Relaxed structures: YN

In YN, one N atom in 24 was replaced by C, O or Si. All runs used one cell of 48 atoms, in which the atoms and the lattice relaxed.

C substituting for N in YN (P63/mmc), 1 in 24, spin-polarized, relaxed in r2SCAN:
{"group": "R32", "cell": {"a": 13.969, "c": 14.691}, "sites": [["C", "3a", 0, 0, 0], ["N", "6c", 0, 0, 0.3317], ["N", "9d", 0, 0.5004, 0], ["N", "9e", 0, 0.1658, 0.5], ["N", "9e", 0, 0.6669, 0.5], ["N", "18f", 0.0004, 0.1678, 0.1662], ["N", "18f", 0.0031, 0.5015, 0.3334], ["Y", "3b", 0, 0, 0.5], ["Y", "6c", 0, 0, 0.1664], ["Y", "9d", 0, 0.1735, 0], ["Y", "9d", 0, 0.6668, 0], ["Y", "9e", 0, 0.5006, 0.5], ["Y", "18f", 0.0008, 0.1667, 0.3327], ["Y", "18f", 0.001, 0.5008, 0.1666]]}

C substituting for N in YN (P63/mmc), 1 in 24, spin-polarized, relaxed in PBEsol:
{"group": "R32", "cell": {"a": 13.865, "c": 14.575}, "sites": [["C", "3a", 0, 0, 0], ["N", "6c", 0, 0, 0.3324], ["N", "9d", 0, 0.5005, 0], ["N", "9e", 0, 0.1659, 0.5], ["N", "9e", 0, 0.6669, 0.5], ["N", "18f", 0.0004, 0.1679, 0.1667], ["N", "18f", 0.0028, 0.5014, 0.3334], ["Y", "3b", 0, 0, 0.5], ["Y", "6c", 0, 0, 0.1663], ["Y", "9d", 0, 0.1723, 0], ["Y", "9d", 0, 0.667, 0], ["Y", "9e", 0, 0.5005, 0.5], ["Y", "18f", 0.0008, 0.1668, 0.3328], ["Y", "18f", 0.0008, 0.5007, 0.1667]]}

O substituting for N in YN (P63/mmc), 1 in 24, spin-polarized, relaxed in r2SCAN:
{"group": "R32", "cell": {"a": 13.899, "c": 14.713}, "sites": [["N", "6c", 0, 0, 0.3324], ["N", "9d", 0, 0.4998, 0], ["N", "9e", 0, 0.1667, 0.5], ["N", "9e", 0, 0.6664, 0.5], ["N", "18f", 0.0002, 0.1652, 0.8348], ["N", "18f", 0.0015, 0.5001, 0.6666], ["O", "3a", 0, 0, 0], ["Y", "3b", 0, 0, 0.5], ["Y", "6c", 0, 0, 0.1709], ["Y", "9d", 0, 0.1678, 0], ["Y", "9d", 0, 0.6667, 0], ["Y", "9e", 0, 0.5001, 0.5], ["Y", "18f", 0.0002, 0.1675, 0.6658], ["Y", "18f", 0.0005, 0.5005, 0.8336]]}

O substituting for N in YN (P63/mmc), 1 in 24, spin-polarized, relaxed in PBEsol:
{"group": "R32", "cell": {"a": 13.797, "c": 14.596}, "sites": [["N", "6c", 0, 0, 0.3323], ["N", "9d", 0, 0.4998, 0], ["N", "9e", 0, 0.1667, 0.5], ["N", "9e", 0, 0.6664, 0.5], ["N", "18f", 0.0002, 0.1653, 0.8347], ["N", "18f", 0.0015, 0.5001, 0.6666], ["O", "3a", 0, 0, 0], ["Y", "3b", 0, 0, 0.5], ["Y", "6c", 0, 0, 0.1707], ["Y", "9d", 0, 0.1676, 0], ["Y", "9d", 0, 0.6666, 0], ["Y", "9e", 0, 0.5001, 0.5], ["Y", "18f", 0.0002, 0.1675, 0.6658], ["Y", "18f", 0.0005, 0.5004, 0.8336]]}

Si substituting for N in YN (P63/mmc), 1 in 24, spin-polarized, relaxed in r2SCAN:
{"group": "R32", "cell": {"a": 14.051, "c": 14.806}, "sites": [["N", "6c", 0, 0, 0.3341], ["N", "9d", 0, 0.5015, 0], ["N", "9e", 0, 0.1657, 0.5], ["N", "9e", 0, 0.6669, 0.5], ["N", "18f", 0.0008, 0.1704, 0.1681], ["N", "18f", 0.0076, 0.5039, 0.3331], ["Si", "3a", 0, 0, 0], ["Y", "3b", 0, 0, 0.5], ["Y", "6c", 0, 0, 0.1764], ["Y", "9d", 0, 0.1887, 0], ["Y", "9d", 0, 0.6675, 0], ["Y", "9e", 0, 0.5013, 0.5], ["Y", "18f", 0.0014, 0.5017, 0.1658], ["Y", "18f", 0.002, 0.1674, 0.334]]}

Si substituting for N in YN (P63/mmc), 1 in 24, spin-polarized, relaxed in PBEsol:
{"group": "R32", "cell": {"a": 13.946, "c": 14.679}, "sites": [["N", "6c", 0, 0, 0.3343], ["N", "9d", 0, 0.5015, 0], ["N", "9e", 0, 0.1658, 0.5], ["N", "9e", 0, 0.667, 0.5], ["N", "18f", 0.0007, 0.1701, 0.1678], ["N", "18f", 0.0077, 0.5041, 0.3331], ["Si", "3a", 0, 0, 0], ["Y", "3b", 0, 0, 0.5], ["Y", "6c", 0, 0, 0.1764], ["Y", "9d", 0, 0.1888, 0], ["Y", "9d", 0, 0.6675, 0], ["Y", "9e", 0, 0.5015, 0.5], ["Y", "18f", 0.0014, 0.5017, 0.1659], ["Y", "18f", 0.0021, 0.1675, 0.3339]]}
